Relaxed structures: Li3Ga

Biaxial strain was applied to Li3Ga in the (110) plane. Positive strain is tensile. The atoms and the rest of the lattice relaxed, so that the only stress is the imposed one.

Li3Ga (Fm-3m), relaxed in MS2 (VASP):
{"group": "Fm-3m", "cell": {"a": 6.307}, "sites": [["Ga", "4b", 0, 0, 0.5], ["Li", "4a", 0, 0, 0], ["Li", "8c", 0.25, 0.25, 0.25]]}

Li3Ga (Fm-3m), relaxed in HSEsol (our DFT code):
{"group": "Fm-3m", "cell": {"a": 6.309}, "sites": [["Ga", "4b", 0, 0, 0.5], ["Li", "4a", 0, 0, 0], ["Li", "8c", 0.25, 0.25, 0.25]]}

Li3Ga (Fm-3m), -1.2% biaxial strain in the (110) plane, relaxed in r2SCAN (our DFT code):
{"group": "Immm", "cell": {"a": 4.428, "b": 4.503, "c": 6.263}, "sites": [["Ga", "2c", 0, 0, 0.5], ["Li", "2a", 0, 0, 0], ["Li", "4j", 0, 0.5, 0.2502]]}

Li3Ga (Fm-3m), -1.2% biaxial strain in the (110) plane, relaxed in PBEsol (our DFT code):
{"group": "Immm", "cell": {"a": 4.395, "b": 4.467, "c": 6.215}, "sites": [["Ga", "2c", 0, 0, 0.5], ["Li", "2a", 0, 0, 0], ["Li", "4j", 0, 0.5, 0.2503]]}

Li3Ga (Fm-3m), -1.2% biaxial strain in the (110) plane, relaxed in MS2 (VASP):
{"group": "Immm", "cell": {"a": 4.407, "b": 4.481, "c": 6.232}, "sites": [["Ga", "2c", 0, 0, 0.5], ["Li", "2a", 0, 0, 0], ["Li", "4j", 0, 0.5, 0.2503]]}

Li3Ga (Fm-3m), -1.2% biaxial strain in the (110) plane, relaxed in HSEsol (our DFT code):
{"group": "Immm", "cell": {"a": 4.408, "b": 4.487, "c": 6.233}, "sites": [["Ga", "2c", 0, 0, 0.5], ["Li", "2a", 0, 0, 0], ["Li", "4j", 0, 0.5, 0.2505]]}

Li3Ga (Fm-3m), -1.2% biaxial strain in the (110) plane, relaxed in HSE06 (our DFT code):
{"group": "Immm", "cell": {"a": 4.439, "b": 4.52, "c": 6.278}, "sites": [["Ga", "2c", 0, 0, 0.5], ["Li", "2a", 0, 0, 0], ["Li", "4j", 0, 0.5, 0.2505]]}

Li3Ga (Fm-3m), -1.2% biaxial strain in the (110) plane, relaxed in LDA (SIESTA):
{"group": "Immm", "cell": {"a": 4.326, "b": 4.397, "c": 6.118}, "sites": [["Ga", "2c", 0, 0, 0.5], ["Li", "2a", 0, 0, 0], ["Li", "4j", 0, 0.5, 0.2503]]}

Li3Ga (Fm-3m), -2.4% biaxial strain in the (110) plane, relaxed in r2SCAN (our DFT code):
{"group": "Immm", "cell": {"a": 4.375, "b": 4.522, "c": 6.187}, "sites": [["Ga", "2c", 0, 0, 0.5], ["Li", "2a", 0, 0, 0], ["Li", "4j", 0, 0.5, 0.2506]]}

Li3Ga (Fm-3m), -2.4% biaxial strain in the (110) plane, relaxed in PBEsol (our DFT code):
{"group": "Immm", "cell": {"a": 4.341, "b": 4.486, "c": 6.139}, "sites": [["Ga", "2c", 0, 0, 0.5], ["Li", "2a", 0, 0, 0], ["Li", "4j", 0, 0.5, 0.2507]]}

Li3Ga (Fm-3m), -2.4% biaxial strain in the (110) plane, relaxed in MS2 (VASP):
{"group": "Immm", "cell": {"a": 4.353, "b": 4.502, "c": 6.156}, "sites": [["Ga", "2c", 0, 0, 0.5], ["Li", "2a", 0, 0, 0], ["Li", "4j", 0, 0.5, 0.2508]]}

Li3Ga (Fm-3m), -2.4% biaxial strain in the (110) plane, relaxed in HSEsol (our DFT code):
{"group": "Immm", "cell": {"a": 4.354, "b": 4.499, "c": 6.158}, "sites": [["Ga", "2c", 0, 0, 0.5], ["Li", "2a", 0, 0, 0], ["Li", "4j", 0, 0.5, 0.2508]]}

Li3Ga (Fm-3m), -2.4% biaxial strain in the (110) plane, relaxed in HSE06 (our DFT code):
{"group": "Immm", "cell": {"a": 4.385, "b": 4.531, "c": 6.202}, "sites": [["Ga", "2c", 0, 0, 0.5], ["Li", "2a", 0, 0, 0], ["Li", "4j", 0, 0.5, 0.2508]]}

Li3Ga (Fm-3m), -2.4% biaxial strain in the (110) plane, relaxed in LDA (SIESTA):
{"group": "Immm", "cell": {"a": 4.274, "b": 4.415, "c": 6.044}, "sites": [["Ga", "2c", 0, 0, 0.5], ["Li", "2a", 0, 0, 0], ["Li", "4j", 0, 0.5, 0.2508]]}

Li3Ga (Fm-3m), -3.6% biaxial strain in the (110) plane, relaxed in r2SCAN (our DFT code):
{"group": "Immm", "cell": {"a": 4.321, "b": 4.539, "c": 6.111}, "sites": [["Ga", "2c", 0, 0, 0.5], ["Li", "2a", 0, 0, 0], ["Li", "4j", 0, 0.5, 0.251]]}

Li3Ga (Fm-3m), -3.6% biaxial strain in the (110) plane, relaxed in PBEsol (our DFT code):
{"group": "Immm", "cell": {"a": 4.288, "b": 4.502, "c": 6.064}, "sites": [["Ga", "2c", 0, 0, 0.5], ["Li", "2a", 0, 0, 0], ["Li", "4j", 0, 0.5, 0.2512]]}

Li3Ga (Fm-3m), -3.6% biaxial strain in the (110) plane, relaxed in LDA (GPAW):
{"group": "Immm", "cell": {"a": 4.227, "b": 4.44, "c": 5.977}, "sites": [["Ga", "2c", 0, 0, 0.5], ["Li", "2a", 0, 0, 0], ["Li", "4j", 0, 0.5, 0.2513]]}

Li3Ga (Fm-3m), -3.6% biaxial strain in the (110) plane, relaxed in MS2 (VASP):
{"group": "Immm", "cell": {"a": 4.3, "b": 4.524, "c": 6.081}, "sites": [["Ga", "2c", 0, 0, 0.5], ["Li", "2a", 0, 0, 0], ["Li", "4j", 0, 0.5, 0.2514]]}

Li3Ga (Fm-3m), -3.6% biaxial strain in the (110) plane, relaxed in HSEsol (our DFT code):
{"group": "Immm", "cell": {"a": 4.301, "b": 4.506, "c": 6.082}, "sites": [["Ga", "2c", 0, 0, 0.5], ["Li", "2a", 0, 0, 0], ["Li", "4j", 0, 0.5, 0.2512]]}

Li3Ga (Fm-3m), -3.6% biaxial strain in the (110) plane, relaxed in HSE06 (our DFT code):
{"group": "Immm", "cell": {"a": 4.332, "b": 4.538, "c": 6.126}, "sites": [["Ga", "2c", 0, 0, 0.5], ["Li", "2a", 0, 0, 0], ["Li", "4j", 0, 0.5, 0.2512]]}

Li3Ga (Fm-3m), -3.6% biaxial strain in the (110) plane, other dimensions held, relaxed in r2SCAN (our DFT code):
{"group": "Immm", "cell": {"a": 4.321, "b": 4.482, "c": 6.111}, "sites": [["Ga", "2c", 0, 0, 0.5], ["Li", "2a", 0, 0, 0], ["Li", "4j", 0, 0.5, 0.2509]]}

Li3Ga (Fm-3m), -3.6% biaxial strain in the (110) plane, other dimensions held, relaxed in PBEsol (our DFT code):
{"group": "Immm", "cell": {"a": 4.288, "b": 4.448, "c": 6.064}, "sites": [["Ga", "2c", 0, 0, 0.5], ["Li", "2a", 0, 0, 0], ["Li", "4j", 0, 0.5, 0.251]]}

Li3Ga (Fm-3m), -3.6% biaxial strain in the (110) plane, other dimensions held, relaxed in MS2 (VASP):
{"group": "Immm", "cell": {"a": 4.3, "b": 4.46, "c": 6.081}, "sites": [["Ga", "2c", 0, 0, 0.5], ["Li", "2a", 0, 0, 0], ["Li", "4j", 0, 0.5, 0.2512]]}

Li3Ga (Fm-3m), -3.6% biaxial strain in the (110) plane, other dimensions held, relaxed in HSEsol (our DFT code):
{"group": "Immm", "cell": {"a": 4.301, "b": 4.461, "c": 6.082}, "sites": [["Ga", "2c", 0, 0, 0.5], ["Li", "2a", 0, 0, 0], ["Li", "4j", 0, 0.5, 0.2511]]}

Li3Ga (Fm-3m), -3.6% biaxial strain in the (110) plane, other dimensions held, relaxed in HSE06 (our DFT code):
{"group": "Immm", "cell": {"a": 4.332, "b": 4.493, "c": 6.126}, "sites": [["Ga", "2c", 0, 0, 0.5], ["Li", "2a", 0, 0, 0], ["Li", "4j", 0, 0.5, 0.2511]]}

Li3Ga (Fm-3m), -3.6% biaxial strain in the (110) plane, other dimensions held, relaxed in LDA (SIESTA):
{"group": "Immm", "cell": {"a": 4.221, "b": 4.379, "c": 5.97}, "sites": [["Ga", "2c", 0, 0, 0.5], ["Li", "2a", 0, 0, 0], ["Li", "4j", 0, 0.5, 0.2512]]}
